Relaxed structures: Mg4Ag3In

In Mg4Ag3In, every Ag atom was replaced by Cu, Zn or Pd. Each began in the structure of Mg4Ag3In, and the atoms and the lattice relaxed within its symmetry.

Mg4Ag3In (P4/mmm), relaxed in r2SCAN+D3(BJ) (our DFT code):
{"group": "P4/mmm", "cell": {"a": 4.608, "c": 6.984}, "sites": [["Ag", "1a", 0, 0, 0], ["Ag", "1b", 0, 0, 0.5], ["Ag", "1c", 0.5, 0.5, 0], ["In", "1d", 0.5, 0.5, 0.5], ["Mg", "4i", 0, 0.5, 0.2369]]}

Mg4Ag3In (P4/mmm), relaxed in SCAN+rVV10 (VASP):
{"group": "P4/mmm", "cell": {"a": 4.598, "c": 6.935}, "sites": [["Ag", "1a", 0, 0, 0], ["Ag", "1b", 0, 0, 0.5], ["Ag", "1c", 0.5, 0.5, 0], ["In", "1d", 0.5, 0.5, 0.5], ["Mg", "4i", 0, 0.5, 0.2361]]}

Mg4Ag3In (P4/mmm), relaxed in HSE06 (our DFT code):
{"group": "P4/mmm", "cell": {"a": 4.571, "c": 7.447}, "sites": [["Ag", "1a", 0, 0, 0], ["Ag", "1b", 0, 0, 0.5], ["Ag", "1c", 0.5, 0.5, 0], ["In", "1d", 0.5, 0.5, 0.5], ["Mg", "4i", 0, 0.5, 0.2362]]}

Mg4Ag3In (P4/mmm), relaxed in vdW-DF-C09 (SIESTA):
{"group": "P4/mmm", "cell": {"a": 4.637, "c": 7.004}, "sites": [["Ag", "1a", 0, 0, 0], ["Ag", "1b", 0, 0, 0.5], ["Ag", "1c", 0.5, 0.5, 0], ["In", "1d", 0.5, 0.5, 0.5], ["Mg", "4i", 0, 0.5, 0.2358]]}

Mg4Cu3In (P4/mmm), relaxed in PBEsol (our DFT code):
{"group": "P4/mmm", "cell": {"a": 4.421, "c": 6.834}, "sites": [["Cu", "1a", 0, 0, 0], ["Cu", "1b", 0, 0, 0.5], ["Cu", "1c", 0.5, 0.5, 0], ["In", "1d", 0.5, 0.5, 0.5], ["Mg", "4i", 0, 0.5, 0.2267]]}

Mg4Cu3In (P4/mmm), relaxed in r2SCAN+D3(BJ) (our DFT code):
{"group": "P4/mmm", "cell": {"a": 4.404, "c": 6.771}, "sites": [["Cu", "1a", 0, 0, 0], ["Cu", "1b", 0, 0, 0.5], ["Cu", "1c", 0.5, 0.5, 0], ["In", "1d", 0.5, 0.5, 0.5], ["Mg", "4i", 0, 0.5, 0.2271]]}

Mg4Cu3In (P4/mmm), relaxed in SCAN+rVV10 (VASP):
{"group": "P4/mmm", "cell": {"a": 4.402, "c": 6.724}, "sites": [["Cu", "1a", 0, 0, 0], ["Cu", "1b", 0, 0, 0.5], ["Cu", "1c", 0.5, 0.5, 0], ["In", "1d", 0.5, 0.5, 0.5], ["Mg", "4i", 0, 0.5, 0.2276]]}

Mg4Cu3In (P4/mmm), relaxed in HSE06 (our DFT code):
{"group": "P4/mmm", "cell": {"a": 4.394, "c": 7.212}, "sites": [["Cu", "1a", 0, 0, 0], ["Cu", "1b", 0, 0, 0.5], ["Cu", "1c", 0.5, 0.5, 0], ["In", "1d", 0.5, 0.5, 0.5], ["Mg", "4i", 0, 0.5, 0.2262]]}

Mg4Cu3In (P4/mmm), relaxed in vdW-DF-C09 (SIESTA):
{"group": "P4/mmm", "cell": {"a": 4.44, "c": 6.796}, "sites": [["Cu", "1a", 0, 0, 0], ["Cu", "1b", 0, 0, 0.5], ["Cu", "1c", 0.5, 0.5, 0], ["In", "1d", 0.5, 0.5, 0.5], ["Mg", "4i", 0, 0.5, 0.2272]]}

Mg4Zn3In (P4/mmm), unstable to distortion according to a learned potential, relaxed in PBEsol (our DFT code):
{"group": "P4/mmm", "cell": {"a": 4.325, "c": 7.966}, "sites": [["In", "1d", 0.5, 0.5, 0.5], ["Mg", "4i", 0, 0.5, 0.2325], ["Zn", "1a", 0, 0, 0], ["Zn", "1b", 0, 0, 0.5], ["Zn", "1c", 0.5, 0.5, 0]]}

Mg4Zn3In (P4/mmm), unstable to distortion according to a learned potential, relaxed in r2SCAN+D3(BJ) (our DFT code):
{"group": "P4/mmm", "cell": {"a": 4.285, "c": 7.958}, "sites": [["In", "1d", 0.5, 0.5, 0.5], ["Mg", "4i", 0, 0.5, 0.2326], ["Zn", "1a", 0, 0, 0], ["Zn", "1b", 0, 0, 0.5], ["Zn", "1c", 0.5, 0.5, 0]]}

Mg4Zn3In (P4/mmm), unstable to distortion according to a learned potential, relaxed in HSE06 (our DFT code):
{"group": "P4/mmm", "cell": {"a": 4.304, "c": 8.395}, "sites": [["In", "1d", 0.5, 0.5, 0.5], ["Mg", "4i", 0, 0.5, 0.2342], ["Zn", "1a", 0, 0, 0], ["Zn", "1b", 0, 0, 0.5], ["Zn", "1c", 0.5, 0.5, 0]]}

Mg4Zn3In (P4/mmm), unstable to distortion according to a learned potential, relaxed in vdW-DF-C09 (SIESTA):
{"group": "P4/mmm", "cell": {"a": 4.31, "c": 7.986}, "sites": [["In", "1d", 0.5, 0.5, 0.5], ["Mg", "4i", 0, 0.5, 0.2324], ["Zn", "1a", 0, 0, 0], ["Zn", "1b", 0, 0, 0.5], ["Zn", "1c", 0.5, 0.5, 0]]}

Mg4Pd3In (P4/mmm), relaxed in r2SCAN+D3(BJ) (our DFT code):
{"group": "P4/mmm", "cell": {"a": 4.446, "c": 6.75}, "sites": [["In", "1d", 0.5, 0.5, 0.5], ["Mg", "4i", 0, 0.5, 0.2297], ["Pd", "1a", 0, 0, 0], ["Pd", "1b", 0, 0, 0.5], ["Pd", "1c", 0.5, 0.5, 0]]}

Mg4Pd3In (P4/mmm), relaxed in SCAN+rVV10 (VASP):
{"group": "P4/mmm", "cell": {"a": 4.446, "c": 6.69}, "sites": [["In", "1d", 0.5, 0.5, 0.5], ["Mg", "4i", 0, 0.5, 0.2295], ["Pd", "1a", 0, 0, 0], ["Pd", "1b", 0, 0, 0.5], ["Pd", "1c", 0.5, 0.5, 0]]}

Mg4Pd3In (P4/mmm), relaxed in vdW-DF-C09 (SIESTA):
{"group": "P4/mmm", "cell": {"a": 4.464, "c": 6.856}, "sites": [["In", "1d", 0.5, 0.5, 0.5], ["Mg", "4i", 0, 0.5, 0.2288], ["Pd", "1a", 0, 0, 0], ["Pd", "1b", 0, 0, 0.5], ["Pd", "1c", 0.5, 0.5, 0]]}

Mg4Pd3In (P4/mmm), held on the lattice of Mg4Ag3In, relaxed in r2SCAN (our DFT code):
{"group": "P4/mmm", "cell": {"a": 4.648, "c": 7.052}, "sites": [["In", "1d", 0.5, 0.5, 0.5], ["Mg", "4i", 0, 0.5, 0.2247], ["Pd", "1a", 0, 0, 0], ["Pd", "1b", 0, 0, 0.5], ["Pd", "1c", 0.5, 0.5, 0]]}

Mg4Pd3In (P4/mmm), held on the lattice of Mg4Ag3In, relaxed in PBEsol (our DFT code):
{"group": "P4/mmm", "cell": {"a": 4.616, "c": 7.026}, "sites": [["In", "1d", 0.5, 0.5, 0.5], ["Mg", "4i", 0, 0.5, 0.2251], ["Pd", "1a", 0, 0, 0], ["Pd", "1b", 0, 0, 0.5], ["Pd", "1c", 0.5, 0.5, 0]]}

Mg4Pd3In (P4/mmm), held on the lattice of Mg4Ag3In, relaxed in r2SCAN+D3(BJ) (our DFT code):
{"group": "P4/mmm", "cell": {"a": 4.608, "c": 6.984}, "sites": [["In", "1d", 0.5, 0.5, 0.5], ["Mg", "4i", 0, 0.5, 0.2259], ["Pd", "1a", 0, 0, 0], ["Pd", "1b", 0, 0, 0.5], ["Pd", "1c", 0.5, 0.5, 0]]}

Mg4Pd3In (P4/mmm), held on the lattice of Mg4Ag3In, relaxed in SCAN+rVV10 (VASP):
{"group": "P4/mmm", "cell": {"a": 4.598, "c": 6.935}, "sites": [["In", "1d", 0.5, 0.5, 0.5], ["Mg", "4i", 0, 0.5, 0.2254], ["Pd", "1a", 0, 0, 0], ["Pd", "1b", 0, 0, 0.5], ["Pd", "1c", 0.5, 0.5, 0]]}

Mg4Pd3In (P4/mmm), held on the lattice of Mg4Ag3In, relaxed in HSE06 (our DFT code):
{"group": "P4/mmm", "cell": {"a": 4.576, "c": 7.437}, "sites": [["In", "1d", 0.5, 0.5, 0.5], ["Mg", "4i", 0, 0.5, 0.219], ["Pd", "1a", 0, 0, 0], ["Pd", "1b", 0, 0, 0.5], ["Pd", "1c", 0.5, 0.5, 0]]}

Mg4Pd3In (P4/mmm), held on the lattice of Mg4Ag3In, relaxed in vdW-DF-C09 (SIESTA):
{"group": "P4/mmm", "cell": {"a": 4.637, "c": 7.004}, "sites": [["In", "1d", 0.5, 0.5, 0.5], ["Mg", "4i", 0, 0.5, 0.2255], ["Pd", "1a", 0, 0, 0], ["Pd", "1b", 0, 0, 0.5], ["Pd", "1c", 0.5, 0.5, 0]]}
